Relaxed structures: Sr4Sb2O

The amount of Bi in Sr4Sb2O was varied, by putting it in place of one Sr atom (14-fold site) in cells of 35, 14 and 7 atoms. In each cell the atoms and the lattice relaxed.

Bi substituting for Sr (14-fold site) in Sr4Sb2O (I4/mmm), 5% Bi, spin-polarized, relaxed in PBEsol (VASP):
{"group": "C2/m", "cell": {"a": 15.516, "b": 17.162, "c": 10.992, "beta": 134.73}, "sites": [["Bi", "2a", 0, 0, 0], ["O", "2d", 0, 0.5, 0.5], ["O", "4i", 0.0991, 0, 0.8986], ["O", "4i", 0.1995, 0.5, 0.2993], ["Sb", "4h", 0, 0.1373, 0.5], ["Sb", "8j", 0.102, 0.3622, 0.9008], ["Sb", "8j", 0.2014, 0.1402, 0.3041], ["Sr", "2b", 0, 0.5, 0], ["Sr", "4h", 0, 0.3308, 0.5], ["Sr", "4i", 0.0941, 0.5, 0.3928], ["Sr", "4i", 0.1031, 0, 0.397], ["Sr", "4i", 0.1981, 0, 0.7979], ["Sr", "4i", 0.2049, 0.5, 0.7985], ["Sr", "8j", 0.0976, 0.1681, 0.9004], ["Sr", "8j", 0.2, 0.3336, 0.2981]]}

Bi substituting for Sr (14-fold site) in Sr4Sb2O (I4/mmm), 12.5% Bi, relaxed in PBEsol (VASP):
{"group": "C2/m", "cell": {"a": 6.943, "b": 17.124, "c": 6.946, "beta": 90.97}, "sites": [["Bi", "2c", 0, 0, 0.5], ["O", "4i", 0.2493, 0.5, 0.2485], ["Sb", "8j", 0.2445, 0.3611, 0.7553], ["Sr", "2a", 0, 0, 0], ["Sr", "2b", 0, 0.5, 0], ["Sr", "2d", 0, 0.5, 0.5], ["Sr", "8j", 0.24, 0.1663, 0.7435]]}

Bi substituting for Sr (14-fold site) in Sr4Sb2O (I4/mmm), 25% Bi, relaxed in PBEsol (VASP):
7
Lattice="0 0 4.8736 -5.2096 0 0 2.6048 -8.1946 2.4368" pbc="T T T"
Sr -2.605 0 0
Sb -2.605 -5.97 2.437
Sr -2.605 -2.622 2.437
O -2.605 0 2.437
Bi 0 0 2.437
Sr 0 -5.573 4.874
Sb 0 -2.224 4.874
